Relaxed structures: PbRe2O6

In PbRe2O6, one Re atom in 6 was replaced by Al, In or Bi. All runs used one cell of 27 atoms, in which the atoms and the lattice relaxed.

PbRe2O6 (R-3m), relaxed in PBE (VASP):
{"group": "R-3m", "cell": {"a": 10.614, "c": 11.306}, "sites": [["O", "18f", 0, 0.2995, 0], ["O", "18h", 0.0248, 0.5124, 0.146], ["O", "18h", 0.0967, 0.1935, 0.8158], ["Pb", "3a", 0, 0, 0], ["Pb", "6c", 0, 0, 0.3188], ["Re", "18g", 0, 0.3479, 0.5]]}

Al substituting for Re in PbRe2O6 (R-3m), 1 in 6, relaxed in PBE (VASP):
27
Lattice="5.2593 3.0528 3.7617 -5.2158 3.0113 3.7344 -0.0142 -6.0811 3.7617" pbc="T T T"
O 0.019 -1.826 2.075
O -1.502 0.905 2.064
O 1.507 0.917 2.139
Pb -0.112 -0.048 3.611
Pb 0.163 -5.774 3.762
O 1.541 -3.387 3.762
O -3.62 0.301 3.751
O 3.661 0.284 3.762
O -2.198 3.038 3.765
O -2.371 -1.479 5.361
O 2.396 -1.4 5.4
O 0.029 2.843 5.386
Al -1.869 -3.271 5.629
Re -3.557 -0.071 5.589
Re -1.814 3.168 5.591
Re 1.876 3.215 5.629
Re 1.747 -3.133 5.668
Re 3.68 -0.003 5.667
O -0.066 -2.81 5.897
O -2.381 1.358 5.858
O 2.476 1.43 5.872
O 2.1 -3.001 7.506
O 3.759 -0.401 7.493
Pb 0.044 -0.137 7.647
O 0.07 1.746 9.119
O -1.561 -0.914 9.183
O 1.564 -0.865 9.194

In substituting for Re in PbRe2O6 (R-3m), 1 in 6, relaxed in PBE (VASP):
27
Lattice="5.3165 3.1533 3.7746 -5.2964 3.0579 3.8238 -0.0726 -6.1809 3.7746" pbc="T T T"
O -0.044 -1.857 2.07
O -1.588 0.712 2.167
O 1.51 1.029 2.188
O -1.38 -3.657 3.667
Pb -0.125 -0.137 3.658
Pb 0.162 -5.775 3.775
O 1.563 -3.348 3.775
O 3.68 0.319 3.775
O 2.169 3.094 3.804
O 2.501 -1.429 5.431
O -2.344 -1.24 5.375
O -0.056 2.863 5.443
In -1.947 -3.312 5.687
Re 1.804 -3.139 5.714
Re -3.672 0.023 5.659
Re 3.718 0.022 5.653
Re 1.817 3.208 5.687
Re -1.893 3.261 5.72
O 2.455 1.413 5.93
O -2.541 1.482 5.943
O 0.046 -2.62 5.998
O 1.543 3.456 7.569
O -2.53 -2.993 7.706
Pb -0.109 -0.146 7.716
O 1.359 -0.989 9.207
O 0.083 1.853 9.185
O -1.639 -0.937 9.303

Bi substituting for Re in PbRe2O6 (R-3m), 1 in 6, relaxed in PBE (VASP):
27
Lattice="5.3226 3.2436 3.7505 -5.3403 3.0832 3.9053 -0.1477 -6.2313 3.7505" pbc="T T T"
O -0.114 -1.849 2.04
O -1.678 0.614 2.247
O 1.462 1.125 2.18
O -1.297 -3.756 3.63
Pb -0.14 -0.192 3.697
Pb 0.039 -5.908 3.75
O 1.56 -3.274 3.75
O 3.652 0.349 3.75
O 2.169 3.107 3.83
O 2.533 -1.424 5.433
O -2.299 -1.051 5.401
O -0.141 2.877 5.46
Re 3.698 0.053 5.618
Bi -2.001 -3.274 5.703
Re 1.785 -3.128 5.689
Re -3.767 0.077 5.717
Re 1.76 3.24 5.703
Re -1.968 3.325 5.789
O 2.397 1.412 5.947
O 0.074 -2.421 6.005
O -2.665 1.578 5.974
O 1.441 3.528 7.577
Pb -0.262 -0.122 7.709
O -2.77 -2.906 7.776
O 1.205 -1.05 9.159
O 0.078 1.924 9.226
O -1.71 -0.928 9.367
